Relaxed structures: Y2Sc2AlN5

One point defect at a time was put into Y2Sc2AlN5: N vacancy (next to 1 Al); Al-on-Y antisite (site 1 of 2). The perfect cell has 30 atoms. Its lattice was held, and the atoms relaxed.

Y2Sc2AlN5 (Cm), relaxed in r2SCAN (VASP):
{"group": "Cm", "cell": {"a": 10.734, "b": 3.226, "c": 8.027, "beta": 117.46}, "sites": [["Al", "2a", 0.1271, 0.5, 0.4378], ["N", "2a", 0.0123, 0, 0.4992], ["N", "2a", 0.0919, 0.5, 0.8776], ["N", "2a", 0.192, 0, 0.3217], ["N", "2a", 0.2943, 0.5, 0.6826], ["N", "2a", 0.376, 0, 0.0711], ["Sc", "2a", 0.1969, 0, 0.7921], ["Sc", "2a", 0.4071, 0, 0.6048], ["Y", "2a", 0.3052, 0.5, 0.212], ["Y", "2a", 0.4971, 0.5, 0.0011]]}

A neutral N vacancy (next to 1 Al) in Y2Sc2AlN5 (Cm), 30-atom cell, relaxed in r2SCAN (VASP):
29
Lattice="5.3665 -4.8384 0.0775 5.3665 4.8384 0.0775 -3.8033 0 7.0684" pbc="T T T"
Y 5.413 -1.62 0.105
Y 5.413 1.62 0.105
N 3.902 -3.235 0.923
N 3.897 0 0.93
N 3.902 3.235 0.923
Sc 2.505 -1.657 1.493
Sc 2.505 1.657 1.493
Sc 7.842 0 1.595
N 6.362 -1.628 2.344
N 6.362 1.628 2.344
Sc 4.8 -3.175 2.935
Sc 4.865 0 2.885
Sc 4.8 3.175 2.935
N 3.342 -1.636 3.611
N 3.342 1.636 3.611
N 8.723 0 3.677
Al 1.849 -3.203 4.022
Al 1.849 3.203 4.022
Al 1.907 0 4.131
N 0.739 -1.612 4.811
N 0.739 1.612 4.811
N 6.106 0 4.903
Y -0.883 0 5.634
Y 4.455 -1.619 5.703
Y 4.455 1.619 5.703
N 3.132 0 6.59
N 3.162 -3.237 6.673
N 3.162 3.237 6.673
Y 6.938 0 7.117

A neutral Al-on-Y antisite (site 1 of 2) in Y2Sc2AlN5 (Cm), 30-atom cell, relaxed in r2SCAN (VASP):
30
Lattice="5.3665 -4.8384 0.0775 5.3665 4.8384 0.0775 -3.8033 0 7.0684" pbc="T T T"
Al 0.216 0 0.342
N 4.003 -3.324 0.876
N 3.898 0 0.912
N 4.003 3.324 0.876
Sc 2.466 -1.618 1.526
Sc 7.875 0 1.537
Sc 2.466 1.618 1.526
N 0.985 0 2.22
N 6.377 -1.621 2.316
N 6.377 1.621 2.316
Sc 4.86 -3.214 2.895
Sc 4.862 0 2.863
Sc 4.86 3.214 2.895
N 3.342 -1.639 3.606
N 3.342 1.639 3.606
N 8.658 0 3.682
Al 1.852 -3.29 3.999
Al 1.825 0 4.048
Al 1.852 3.29 3.999
N 0.7 -1.595 4.818
N 6.036 0 4.826
N 0.7 1.595 4.818
Y -1.026 0 5.64
Y 4.532 -1.588 5.701
Y 4.532 1.588 5.701
N 3.167 0 6.625
N 3.038 -3.345 6.748
N 3.038 3.345 6.748
Y 1.605 -1.651 7.11
Y 1.605 1.651 7.11

A neutral Al-on-Y antisite (site 1 of 2) in Y2Sc2AlN5 (Cm), 30-atom cell, relaxed in PBE (VASP):
30
Lattice="5.3806 -4.8554 0.0807 5.3806 4.8554 0.0807 -3.8093 0 7.0871" pbc="T T T"
Al 0.211 0 0.332
N 4.009 -3.33 0.883
N 3.912 0 0.921
N 4.009 3.33 0.883
Sc 2.471 -1.623 1.529
Sc 7.893 0 1.545
Sc 2.471 1.623 1.529
N 0.988 0 2.226
N 6.392 -1.627 2.323
N 6.392 1.627 2.323
Sc 4.871 -3.227 2.9
Sc 4.875 0 2.869
Sc 4.871 3.227 2.9
N 3.357 -1.645 3.618
N 3.357 1.645 3.618
N 8.692 0 3.695
Al 1.862 -3.296 4.017
Al 1.862 3.296 4.017
Al 1.835 0 4.068
N 0.701 -1.601 4.841
N 0.701 1.601 4.841
N 6.055 0 4.856
Y 4.548 -1.594 5.717
Y -1.026 0 5.651
Y 4.548 1.594 5.717
N 3.18 0 6.65
N 3.056 -3.351 6.766
N 3.056 3.351 6.766
Y 1.613 -1.656 7.136
Y 1.613 1.656 7.136
